Relaxed structures from a DFT study of interstitial Ta in GeSi (F-43m)

They can include metastable forms and reference structures, such as a clean host or a free molecule. Learned potentials proposed many of the starting structures, and made any amorphous part.

A periodic cell (Ge27Si27Ta, charge +3), relaxed in r2SCAN:
55
Lattice="-8.3202 0 8.3202 0 8.3202 8.3202 -8.3202 8.3202 0" pbc="T T T"
Ge -2.727 2.756 0.035
Ge -0.072 0.104 0.066
Ge -5.548 5.545 0.087
Ge -2.696 0.103 2.677
Ge -0.051 2.747 2.695
Ge -5.537 2.769 2.781
Ge -8.298 5.534 2.773
Ge -2.779 5.543 2.781
Ge -5.543 8.283 2.783
Si -4.15 4.148 4.154
Si -6.914 6.902 4.163
Si -9.671 9.708 4.2
Ge -5.543 0.015 5.533
Ge -8.296 2.766 5.544
Ge -2.773 2.767 5.532
Ge -10.974 5.544 5.527
Ge -5.537 5.513 5.538
Ge -0.065 5.553 5.545
Ge -8.298 8.282 5.531
Ge -2.776 8.282 5.547
Ge -5.546 10.922 5.541
Si -6.92 4.148 6.925
Si -4.16 6.902 6.916
Si -12.457 9.692 6.932
Si -9.706 12.449 6.943
Si -9.687 6.958 6.952
Si -6.963 9.661 6.958
Ge -5.535 2.769 8.297
Ge -8.291 5.544 8.296
Ge -2.774 5.536 8.303
Ge -11.077 8.324 8.321
Ge -5.531 8.283 8.295
Ge -8.319 11.076 8.317
Si -9.704 4.216 9.689
Si -12.447 6.956 9.707
Si -6.948 6.959 9.696
Si -15.187 9.708 9.721
Si -9.707 9.719 9.698
Si -4.207 9.717 9.669
Si -6.945 12.444 9.707
Si -12.455 12.453 9.698
Si -9.695 15.196 9.7
Ge -5.531 5.559 11.019
Ge -8.326 8.331 11.07
Ge -11.085 11.078 11.089
Si -9.701 6.958 12.448
Si -12.443 9.664 12.448
Si -9.678 12.442 12.448
Si -12.331 15.258 12.398
Si -6.941 9.694 12.457
Si -15.248 12.348 12.485
Ta -13.859 13.882 13.854
Si -9.727 9.716 15.196
Si -12.474 12.392 15.225
Si -15.334 15.256 15.369

A periodic cell (Ge27Si27Ta, charge +3, atomic moments summing to 1.2 μB), relaxed in r2SCAN:
55
Lattice="-8.3202 0 8.3202 0 8.3202 8.3202 -8.3202 8.3202 0" pbc="T T T"
Ge -0.072 0.113 0.076
Ge -2.729 2.74 0.053
Ge -5.559 5.551 0.088
Ge -2.703 0.114 2.705
Ge -0.047 2.746 2.725
Ge -5.55 2.781 2.79
Ge -8.311 5.549 2.788
Ge -2.787 5.547 2.789
Ge -5.549 8.296 2.794
Si -4.164 4.159 4.165
Si -6.923 6.918 4.175
Si -9.684 9.72 4.219
Ge -5.551 0.039 5.548
Ge -2.789 2.779 5.548
Ge -11.009 5.547 5.541
Ge -5.547 5.528 5.55
Ge -8.307 8.295 5.547
Ge -8.309 2.779 5.551
Ge -0.089 5.547 5.56
Ge -2.789 8.295 5.553
Ge -5.548 10.978 5.55
Si -6.932 4.159 6.933
Si -4.171 6.917 6.927
Si -9.699 6.962 6.962
Si -12.465 9.701 6.953
Si -6.963 9.687 6.962
Si -9.724 12.455 6.962
Ge -5.548 2.78 8.308
Ge -8.309 5.546 8.308
Ge -2.783 5.549 8.315
Ge -11.083 8.332 8.335
Ge -5.547 8.296 8.306
Ge -8.325 11.088 8.326
Si -9.709 4.212 9.708
Si -12.456 6.963 9.72
Si -6.963 6.963 9.699
Si -15.197 9.718 9.732
Si -9.711 9.729 9.709
Si -4.219 9.717 9.69
Si -12.457 12.458 9.697
Si -6.961 12.459 9.722
Si -9.707 15.211 9.712
Ge -5.535 5.553 11.011
Ge -8.336 8.334 11.081
Ge -11.093 11.089 11.095
Si -12.363 15.269 12.378
Si -9.717 6.963 12.456
Si -12.454 9.687 12.459
Si -6.955 9.703 12.464
Si -15.281 12.399 12.46
Si -9.693 12.457 12.458
Ta -13.869 13.906 13.869
Si -9.73 9.718 15.203
Si -12.454 12.402 15.281
Si -15.369 15.267 15.369

A periodic cell (Ge27Si27Ta, charge +1), relaxed in r2SCAN:
55
Lattice="-8.3202 0 8.3202 0 8.3202 8.3202 -8.3202 8.3202 0" pbc="T T T"
Ge -5.619 5.547 0.092
Ge -2.731 0.143 2.736
Ge -5.564 2.774 2.792
Ge -2.786 5.547 2.785
Ge -5.551 8.306 2.778
Si -4.168 4.16 4.168
Si -6.937 6.928 4.161
Si -9.673 9.758 4.202
Ge -8.307 2.775 5.536
Ge -10.994 5.537 5.492
Ge -5.547 5.547 5.55
Ge -8.317 8.31 5.545
Ge -5.546 10.965 5.547
Ge -2.79 2.776 5.564
Ge -0.096 5.542 5.618
Ge -2.777 8.307 5.554
Si -6.928 4.161 6.93
Si -9.7 6.938 6.933
Si -4.156 6.926 6.941
Si -12.481 9.678 6.934
Si -6.95 9.682 6.954
Si -9.725 12.454 6.982
Ge -11.103 2.81 8.324
Ge -5.533 2.775 8.307
Ge -8.314 5.546 8.314
Ge -11.099 8.293 8.318
Ge -5.546 8.305 8.32
Ge -8.332 11.056 8.333
Ge -11.078 13.878 8.338
Ge -8.375 0.15 8.377
Si -9.713 4.195 9.708
Si -12.486 6.935 9.713
Si -6.933 6.932 9.704
Si -9.707 9.671 9.71
Si -15.216 9.757 9.745
Si -4.201 9.752 9.679
Si -12.431 12.45 9.69
Si -6.981 12.456 9.725
Si -9.711 15.288 9.715
Ge -5.471 5.542 10.996
Ge -8.323 2.816 11.093
Ge -8.318 8.291 11.101
Ge -11.082 11.055 11.087
Ge -8.333 13.88 11.082
Si -12.312 15.211 12.323
Si -9.688 12.455 12.436
Si -9.715 6.934 12.486
Si -12.462 9.679 12.464
Si -6.936 9.678 12.486
Si -15.233 12.446 12.5
Ta -13.872 13.926 13.869
Ge -13.875 16.593 13.877
Si -9.745 9.758 15.22
Si -12.497 12.453 15.224
Si -15.43 15.224 15.425

A periodic cell (Ge27Si27Ta, charge +1, atomic moments summing to 1.1 μB), relaxed in r2SCAN:
55
Lattice="-8.3202 0 8.3202 0 8.3202 8.3202 -8.3202 8.3202 0" pbc="T T T"
Ge -0.055 0.064 0.04
Ge -2.765 2.774 0.018
Ge -5.572 5.548 0.085
Ge -2.741 0.063 2.725
Ge -0.038 2.76 2.738
Ge -5.553 2.78 2.783
Ge -2.779 5.554 2.782
Ge -5.552 8.307 2.779
Si -4.161 4.168 4.164
Si -6.936 6.929 4.162
Si -9.701 9.719 4.186
Ge -8.317 2.777 5.548
Ge -11.006 5.543 5.532
Ge -5.549 5.543 5.548
Ge -8.319 8.309 5.546
Ge -5.552 10.964 5.547
Ge -5.548 0.054 5.553
Ge -2.778 2.78 5.552
Ge -0.054 5.545 5.567
Ge -2.778 8.306 5.552
Si -6.934 4.166 6.936
Si -4.162 6.927 6.937
Si -9.702 6.953 6.944
Si -12.468 9.716 6.948
Si -6.957 9.683 6.954
Si -9.709 12.468 6.955
Ge -5.545 2.779 8.319
Ge -8.316 5.553 8.319
Ge -11.094 8.319 8.323
Ge -5.547 8.306 8.319
Ge -8.326 11.077 8.329
Ge -11.096 13.861 8.322
Si -9.716 4.194 9.702
Si -6.939 6.948 9.71
Si -12.474 6.952 9.714
Si -15.231 9.718 9.717
Si -9.707 9.703 9.71
Si -4.192 9.727 9.694
Si -12.461 12.466 9.709
Si -6.956 12.467 9.717
Si -9.71 15.237 9.709
Ge -5.529 5.544 11.043
Ge -8.321 8.318 11.097
Ge -11.088 11.075 11.095
Ge -8.322 13.863 11.095
Si -12.387 15.298 12.436
Si -9.708 6.949 12.479
Si -12.464 9.681 12.463
Si -6.947 9.715 12.473
Si -15.27 12.38 12.471
Si -9.698 12.466 12.462
Ta -13.868 13.86 13.87
Si -9.728 9.729 15.23
Si -12.478 12.424 15.252
Si -15.311 15.304 15.344

A periodic cell (Ge27Si27Ta, charge -1), relaxed in r2SCAN:
55
Lattice="-8.3202 0 8.3202 0 8.3202 8.3202 -8.3202 8.3202 0" pbc="T T T"
Ge -0.025 0.04 0.015
Ge -5.578 5.522 0.068
Ge -2.758 0.03 2.747
Ge -0.014 2.775 2.776
Ge -5.545 8.319 2.773
Si -4.161 4.161 4.165
Si -6.942 6.937 4.156
Si -9.709 9.718 4.181
Ge -11.036 5.519 5.532
Ge -5.548 5.553 5.548
Ge -5.547 11.005 5.547
Ge -5.532 0.075 5.557
Ge -8.326 8.314 5.556
Ge -11.095 11.094 5.568
Ge -8.377 13.829 5.584
Si -6.934 4.165 6.938
Si -9.719 6.939 6.93
Si -4.155 6.936 6.941
Si -6.945 9.7 6.939
Si -12.475 9.717 6.95
Si -9.704 12.471 6.956
Ge -11.1 2.781 8.319
Ge -8.321 5.562 8.323
Ge -11.098 8.316 8.322
Ge -5.558 8.315 8.322
Ge -13.854 11.102 8.331
Ge -8.328 11.068 8.331
Ge -11.086 13.852 8.321
Si -9.713 4.18 9.708
Si -12.491 6.941 9.702
Si -6.924 6.935 9.721
Si -15.244 9.727 9.716
Si -9.703 9.69 9.716
Si -4.181 9.723 9.698
Si -12.451 12.477 9.709
Si -6.958 12.476 9.71
Si -9.705 15.241 9.703
Ge -13.835 13.829 11.033
Ge -11.099 5.561 11.099
Ge -8.31 8.31 11.11
Ge -11.085 11.071 11.091
Ge -5.563 11.096 11.095
Ge -8.326 13.854 11.093
Si -12.436 15.311 12.448
Si -9.695 6.931 12.496
Si -12.474 9.7 12.472
Si -6.936 9.713 12.485
Si -15.259 12.434 12.458
Si -9.712 12.482 12.463
Ge -11.093 8.315 13.86
Ge -8.324 11.101 13.855
Ta -13.869 13.849 13.87
Si -9.72 9.728 15.235
Si -12.481 12.443 15.264
Si -15.298 15.304 15.302

A periodic cell (Ge27Si27Ta, atomic moments summing to 0.5 μB), relaxed in r2SCAN:
55
Lattice="-8.3202 0 8.3202 0 8.3202 8.3202 -8.3202 8.3202 0" pbc="T T T"
Ge -5.595 5.534 0.078
Ge -2.738 0.084 2.739
Ge -2.78 5.554 2.779
Ge -5.546 8.312 2.774
Si -4.163 4.163 4.164
Si -6.937 6.934 4.16
Si -9.69 9.741 4.189
Ge -11.021 5.534 5.51
Ge -5.548 5.547 5.549
Ge -8.324 8.312 5.55
Ge -2.774 8.31 5.547
Ge -5.541 0.013 5.551
Ge -0.077 5.526 5.598
Ge -5.548 10.977 5.552
Ge -11.101 11.1 5.566
Si -6.933 4.163 6.935
Si -9.711 6.939 6.931
Si -4.157 6.933 6.941
Si -12.478 9.7 6.94
Si -6.951 9.688 6.95
Si -9.714 12.467 6.973
Ge -11.099 2.787 8.322
Ge -8.318 5.554 8.318
Ge -11.098 8.307 8.32
Ge -5.552 8.308 8.325
Ge -13.851 11.101 8.319
Ge -8.33 11.063 8.333
Ge -11.085 13.866 8.331
Ge -8.357 0.084 8.354
Si -9.713 4.186 9.704
Si -12.487 6.937 9.706
Si -6.93 6.932 9.714
Si -15.228 9.739 9.726
Si -9.705 9.683 9.714
Si -4.191 9.737 9.692
Si -12.442 12.469 9.706
Si -6.971 12.47 9.716
Si -9.706 15.264 9.708
Ge -5.493 5.532 11.024
Ge -8.328 2.792 11.087
Ge -8.314 8.301 11.106
Ge -11.085 11.064 11.091
Ge -5.565 11.099 11.102
Ge -8.328 13.868 11.089
Si -9.703 12.473 12.449
Si -12.381 15.275 12.391
Si -9.706 6.933 12.489
Si -12.469 9.689 12.47
Si -6.937 9.699 12.484
Si -15.256 12.434 12.485
Ge -8.317 11.101 13.854
Ta -13.869 13.864 13.869
Si -9.727 9.74 15.228
Si -12.487 12.444 15.251
Si -15.354 15.268 15.351

A periodic cell (Ge27Si27Ta, charge +2, atomic moments summing to 0.5 μB), relaxed in r2SCAN:
55
Lattice="-8.3202 0 8.3202 0 8.3202 8.3202 -8.3202 8.3202 0" pbc="T T T"
Ge -5.57 5.538 0.085
Ge -2.702 0.123 2.693
Ge -5.547 2.768 2.781
Ge -2.774 5.542 2.778
Ge -5.538 8.288 2.777
Si -4.151 4.148 4.153
Si -6.918 6.908 4.156
Si -9.666 9.725 4.2
Ge -8.297 2.768 5.533
Ge -2.776 2.767 5.543
Ge -10.985 5.535 5.512
Ge -5.537 5.519 5.537
Ge -8.3 8.288 5.535
Ge -2.774 8.286 5.542
Ge -5.538 10.939 5.542
Ge -0.066 5.543 5.566
Si -6.921 4.149 6.924
Si -9.689 6.945 6.939
Si -4.156 6.907 6.92
Si -12.467 9.679 6.925
Si -6.953 9.669 6.951
Si -9.706 12.449 6.954
Ge -11.066 2.769 8.337
Ge -5.529 2.768 8.297
Ge -8.297 5.542 8.3
Ge -11.082 8.309 8.314
Ge -5.537 8.285 8.3
Ge -8.321 11.063 8.319
Ge -11.085 13.858 8.312
Ge -8.381 0.124 8.375
Si -9.702 4.2 9.693
Si -12.456 6.943 9.704
Si -6.937 6.941 9.698
Si -15.191 9.723 9.727
Si -9.703 9.697 9.698
Si -4.206 9.728 9.666
Si -6.958 12.445 9.709
Si -12.443 12.45 9.695
Si -9.697 15.229 9.698
Ge -8.343 2.767 11.046
Ge -5.505 5.547 11.017
Ge -8.318 8.313 11.078
Ge -11.08 11.065 11.083
Ge -8.31 13.859 11.085
Si -12.446 9.669 12.45
Si -9.683 12.446 12.439
Si -12.315 15.239 12.36
Si -9.7 6.944 12.458
Si -6.933 9.681 12.467
Si -15.242 12.379 12.487
Ta -13.856 13.89 13.86
Ge -13.862 16.615 13.854
Si -9.732 9.731 15.195
Si -12.477 12.411 15.229
Si -15.368 15.239 15.391

A periodic cell (Ge27Si27Ta, charge +2, atomic moments summing to 1.7 μB), relaxed in r2SCAN:
55
Lattice="-8.3202 0 8.3202 0 8.3202 8.3202 -8.3202 8.3202 0" pbc="T T T"
Ge -0.04 0.039 0.04
Ge -2.719 2.715 0.039
Ge -5.539 5.531 0.072
Ge -2.718 0.039 2.717
Ge -0.039 2.716 2.719
Ge -5.536 2.769 2.77
Ge -8.305 5.532 2.773
Ge -2.771 5.534 2.771
Ge -5.543 8.295 2.775
Si -4.151 4.153 4.154
Si -6.92 6.914 4.158
Si -9.695 9.696 4.186
Ge -5.537 0.08 5.541
Ge -8.305 2.768 5.54
Ge -2.769 2.768 5.539
Ge -11.009 5.529 5.54
Ge -5.535 5.526 5.537
Ge -0.068 5.529 5.54
Ge -8.302 8.295 5.535
Ge -2.773 8.296 5.543
Ge -5.536 11 5.538
Si -6.92 4.154 6.922
Si -9.685 6.947 6.945
Si -4.154 6.913 6.921
Si -12.448 9.714 6.949
Si -6.943 9.683 6.943
Si -9.706 12.453 6.946
Ge -5.539 2.768 8.307
Ge -8.304 5.531 8.304
Ge -11.075 8.317 8.319
Ge -5.532 8.296 8.3
Ge -8.314 11.074 8.316
Ge -11.089 13.851 8.306
Si -9.698 4.183 9.698
Si -6.943 6.947 9.684
Si -12.45 6.95 9.711
Si -15.212 9.697 9.703
Si -9.695 9.705 9.7
Si -4.184 9.696 9.696
Si -12.451 12.454 9.689
Si -6.946 12.453 9.71
Si -9.698 15.209 9.7
Ge -5.535 5.529 11.008
Ge -8.315 8.314 11.077
Ge -11.08 11.074 11.081
Si -6.947 9.714 12.448
Si -15.297 12.398 12.418
Si -12.408 15.302 12.416
Si -9.709 6.949 12.452
Si -12.452 9.682 12.452
Si -9.688 12.453 12.453
Ta -13.858 13.856 13.86
Si -9.701 9.698 15.213
Si -12.419 12.4 15.303
Si -15.304 15.302 15.308

A periodic cell (Ge27Si27Ta, charge -1), relaxed in r2SCAN:
55
Lattice="-8.3202 0 8.3202 0 8.3202 8.3202 -8.3202 8.3202 0" pbc="T T T"
Ge -2.736 0.045 2.731
Ge -2.775 5.464 2.789
Ge -5.591 8.276 2.762
Si -4.17 4.093 4.167
Si -6.971 6.917 4.164
Si -9.675 9.719 4.172
Ge -5.497 0.051 5.49
Ge -5.529 5.544 5.526
Ge -11.014 5.602 5.476
Ge -2.752 8.27 5.599
Ge -8.273 8.384 5.601
Ge -11.013 11.112 5.601
Si -6.921 4.166 6.916
Si -9.674 6.957 6.923
Si -12.454 9.727 6.923
Ta -6.872 12.461 6.895
Si -4.167 6.916 6.968
Si -7.182 9.879 7.181
Si -9.543 12.238 7.193
Ge -5.535 2.773 8.305
Ge -8.313 5.54 8.309
Ge -13.745 5.606 8.252
Ge -11.203 8.201 8.302
Ge -5.602 8.379 8.272
Ge -11.011 13.812 8.293
Ge -8.766 10.619 8.768
Si -7.202 12.239 9.532
Si -9.689 4.134 9.692
Si -6.931 6.956 9.673
Si -15.248 9.706 9.687
Si -4.177 9.723 9.673
Si -12.447 12.488 9.671
Si -9.69 15.257 9.686
Si -12.501 6.874 9.759
Si -10.12 9.319 10.1
Ge -5.487 5.601 11.016
Ge -5.607 11.116 11.012
Ge -8.295 13.815 11.005
Ge -16.604 11.092 11.095
Ge -8.316 8.207 11.192
Ge -11.209 11.102 11.204
Si -6.93 9.725 12.447
Si -15.131 12.514 12.359
Si -9.671 12.488 12.438
Si -12.437 15.297 12.432
Si -9.739 6.864 12.52
Si -12.466 9.58 12.477
Ge -13.731 11.07 13.749
Ge -8.224 5.601 13.767
Ge -8.309 11.093 13.85
Si -12.353 12.532 15.138
Si -15.175 15.349 15.197
Si -9.683 9.707 15.251
Ge -11.093 11.095 16.605
Ge -16.612 16.627 16.616

A periodic cell (Ge64Si64Ta, atomic moments summing to 0.5 μB), relaxed in r2SCAN:
129
Lattice="-11.0936 0 11.0936 0 11.0936 11.0936 -11.0936 11.0936 0" pbc="T T T"
Ge -0.035 0.07 0.035
Ge -5.532 5.543 0.015
Ge -8.354 8.312 0.085
Ge -2.772 0.004 2.773
Ge -5.548 2.785 2.764
Ge -5.548 8.321 2.778
Ge -8.316 11.091 2.776
Si -4.162 4.168 4.163
Si -6.937 6.931 4.158
Si -9.706 9.705 4.159
Si -12.475 12.483 4.163
Ge -5.507 0.072 5.508
Ge -2.76 2.787 5.547
Ge -0.016 5.545 5.528
Ge -8.32 8.317 5.548
Ge -2.778 8.322 5.55
Ge -11.092 11.09 5.548
Ge -5.549 11.094 5.549
Ge -8.318 13.86 5.544
Ge -5.551 5.545 5.552
Si -6.937 4.155 6.937
Si -9.708 6.932 6.933
Si -4.158 6.931 6.937
Si -12.481 9.705 6.934
Si -6.934 9.706 6.934
Si -9.707 12.48 6.934
Si -12.477 15.264 6.948
Si -15.235 12.506 6.95
Ge -8.32 5.545 8.32
Ge -16.559 8.313 8.288
Ge -11.092 8.317 8.321
Ge -5.547 8.317 8.32
Ge -19.408 11.097 8.321
Ge -13.863 11.092 8.323
Ge -8.32 11.092 8.321
Ge -2.776 11.091 8.317
Ge -16.644 13.868 8.331
Ge -11.096 13.861 8.322
Ge -5.543 13.86 8.319
Ge -8.319 16.527 8.321
Ge -13.872 16.635 8.332
Ge -0.084 8.309 8.358
Si -9.703 4.155 9.704
Si -12.482 6.932 9.704
Si -6.933 6.932 9.707
Si -15.249 9.713 9.708
Si -9.706 9.706 9.706
Si -4.158 9.704 9.707
Si -18.021 12.463 9.71
Si -12.481 12.479 9.704
Si -6.933 12.481 9.707
Si -9.723 15.234 9.723
Si -15.259 15.254 9.716
Si -12.493 18.004 9.738
Ge -13.877 2.785 11.092
Ge -11.088 5.546 11.089
Ge -13.863 8.322 11.091
Ge -8.319 8.316 11.093
Ge -16.637 11.082 11.096
Ge -11.092 11.094 11.091
Ge -5.547 11.089 11.093
Ge -19.4 13.868 11.089
Ge -13.87 13.858 11.092
Ge -8.321 13.86 11.097
Ge -16.635 16.645 11.099
Ge -11.101 16.616 11.103
Ge -13.87 19.407 11.099
Si -12.477 4.167 12.478
Si -15.246 6.948 12.487
Si -9.703 6.931 12.482
Si -18.025 9.711 12.485
Si -12.476 9.71 12.475
Si -6.933 9.704 12.482
Si -20.781 12.504 12.495
Si -15.253 12.474 12.481
Si -9.706 12.477 12.48
Si -4.164 12.483 12.476
Si -12.487 15.242 12.487
Si -18.017 15.255 12.475
Si -6.947 15.261 12.479
Si -15.249 18.034 12.485
Si -9.736 18.006 12.493
Si -12.482 20.796 12.482
Ge -11.091 2.783 13.876
Ge -13.866 5.55 13.867
Ge -11.09 8.322 13.862
Ge -13.867 11.084 13.867
Ge -8.324 11.09 13.865
Ge -16.641 13.858 13.865
Ge -11.092 13.858 13.87
Ge -19.401 16.635 13.862
Ge -13.866 16.637 13.867
Ge -8.33 16.636 13.872
Ge -16.635 19.407 13.864
Ge -11.098 19.408 13.871
Si -12.488 6.95 15.246
Si -6.952 12.504 15.237
Si -15.246 15.243 15.247
Si -17.996 18.005 15.243
Si -12.486 18.035 15.249
Si -15.25 20.795 15.25
Si -15.258 9.709 15.258
Si -9.707 9.709 15.252
Si -18.03 12.478 15.253
Si -12.48 12.473 15.255
Si -20.785 15.261 15.255
Si -9.716 15.254 15.259
Ge -8.279 8.312 16.561
Ge -11.094 11.082 16.64
Ge -13.864 13.858 16.642
Ge -8.332 13.867 16.646
Ge -16.631 16.616 16.633
Ge -11.099 16.645 16.635
Ge -13.863 19.408 16.637
Si -17.926 20.811 17.931
Si -12.484 9.711 18.026
Si -15.253 12.477 18.029
Si -9.71 12.462 18.026
Si -18.011 15.233 18.011
Si -12.475 15.255 18.018
Si -20.818 17.975 18.016
Si -15.242 18.008 17.999
Ge -11.089 13.868 19.403
Ge -13.862 16.636 19.403
Ta -19.414 19.415 19.413
Si -12.497 12.504 20.782
Si -15.255 15.262 20.786
Si -18.014 17.98 20.814
Si -20.897 20.804 20.898

A periodic cell (Ge64Si64Ta, charge +2, atomic moments summing to 0.6 μB), relaxed in r2SCAN:
129
Lattice="-11.0936 0 11.0936 0 11.0936 11.0936 -11.0936 11.0936 0" pbc="T T T"
Ge -2.789 2.796 0.007
Ge -5.523 5.548 0.027
Ge -0.07 0.115 0.063
Ge -8.356 8.338 0.106
Ge -2.774 0.018 2.773
Ge -5.54 2.795 2.759
Ge -0.007 2.793 2.785
Ge -8.32 5.542 2.79
Ge -11.096 8.324 2.783
Ge -5.545 8.322 2.789
Ge -8.319 11.094 2.786
Si -4.163 4.173 4.163
Si -6.937 6.938 4.165
Si -9.705 9.707 4.164
Si -12.473 12.482 4.168
Ge -5.485 0.115 5.477
Ge -2.761 2.794 5.54
Ge -0.04 5.541 5.504
Ge -11.093 5.556 5.548
Ge -5.549 5.552 5.55
Ge -13.856 8.324 5.544
Ge -8.32 8.322 5.55
Ge -2.788 8.325 5.548
Ge -11.092 11.09 5.549
Ge -8.323 13.852 5.544
Ge -8.324 2.789 5.553
Ge -5.553 11.098 5.553
Si -6.938 4.17 6.936
Si -9.707 6.941 6.934
Si -4.165 6.939 6.937
Si -12.477 9.707 6.936
Si -6.936 9.709 6.934
Si -9.706 12.475 6.935
Si -15.226 12.513 6.962
Si -12.477 15.261 6.953
Ge -11.088 2.79 8.318
Ge -5.554 2.787 8.321
Ge -13.85 5.541 8.322
Ge -2.787 5.544 8.32
Ge -8.321 5.556 8.32
Ge -16.529 8.335 8.289
Ge -11.09 8.322 8.32
Ge -5.551 8.322 8.32
Ge -0.079 8.342 8.346
Ge -13.854 11.095 8.322
Ge -8.32 11.09 8.32
Ge -2.786 11.095 8.32
Ge -11.097 13.853 8.317
Ge -5.542 13.853 8.325
Ge -8.323 16.488 8.319
Si -9.703 4.171 9.704
Si -12.475 6.938 9.704
Si -6.935 6.94 9.706
Si -15.234 9.731 9.727
Si -9.706 9.709 9.705
Si -4.164 9.707 9.704
Si -18.019 12.472 9.713
Si -12.482 12.484 9.71
Si -6.935 12.474 9.706
Si -9.739 15.218 9.74
Si -15.259 15.256 9.717
Si -12.496 18.005 9.729
Ge -8.318 2.787 11.086
Ge -11.09 5.552 11.092
Ge -5.548 5.555 11.092
Ge -13.851 8.322 11.095
Ge -8.321 8.322 11.09
Ge -2.782 8.324 11.095
Ge -16.632 11.1 11.103
Ge -11.088 11.098 11.086
Ge -5.548 11.089 11.092
Ge -13.869 13.865 11.092
Ge -8.316 13.852 11.099
Ge -11.107 16.625 11.107
Si -12.478 4.173 12.477
Si -9.703 6.939 12.476
Si -15.243 6.961 12.49
Si -18.008 9.729 12.498
Si -12.474 9.723 12.474
Si -6.937 9.707 12.477
Si -20.771 12.514 12.507
Si -15.246 12.487 12.488
Si -9.713 12.482 12.48
Si -4.168 12.482 12.473
Si -12.493 15.247 12.49
Si -18.015 15.256 12.476
Si -6.952 15.262 12.476
Si -15.253 18.028 12.481
Si -9.734 17.998 12.505
Si -12.487 20.789 12.487
Ge -8.32 5.544 13.853
Ge -13.869 5.552 13.865
Ge -11.092 8.325 13.852
Ge -5.546 8.325 13.859
Ge -13.867 11.087 13.867
Ge -8.321 11.094 13.855
Ge -16.642 13.865 13.866
Ge -11.093 13.866 13.867
Ge -13.867 16.646 13.867
Si -12.498 6.967 15.237
Si -9.724 9.73 15.242
Si -12.491 12.489 15.244
Si -6.965 12.519 15.223
Si -15.244 15.248 15.243
Si -18.005 18.005 15.24
Si -15.247 20.79 15.247
Si -15.26 9.723 15.26
Si -18.024 12.483 15.253
Si -20.78 15.259 15.256
Si -9.72 15.257 15.258
Si -12.481 18.03 15.252
Ge -8.292 8.343 16.565
Ge -11.104 11.103 16.63
Ge -13.866 13.866 16.642
Ge -16.627 16.625 16.629
Si -17.879 20.809 17.924
Si -12.494 9.731 18.01
Si -15.254 12.483 18.023
Si -9.72 12.478 18.016
Si -17.995 15.218 17.995
Si -12.475 15.257 18.015
Si -20.805 17.93 18.029
Si -15.227 17.998 18
Ge -8.327 11.102 19.408
Ta -19.414 19.451 19.413
Si -12.512 12.519 20.77
Si -15.259 15.264 20.783
Si -18.028 17.966 20.793
Si -20.911 20.81 20.943
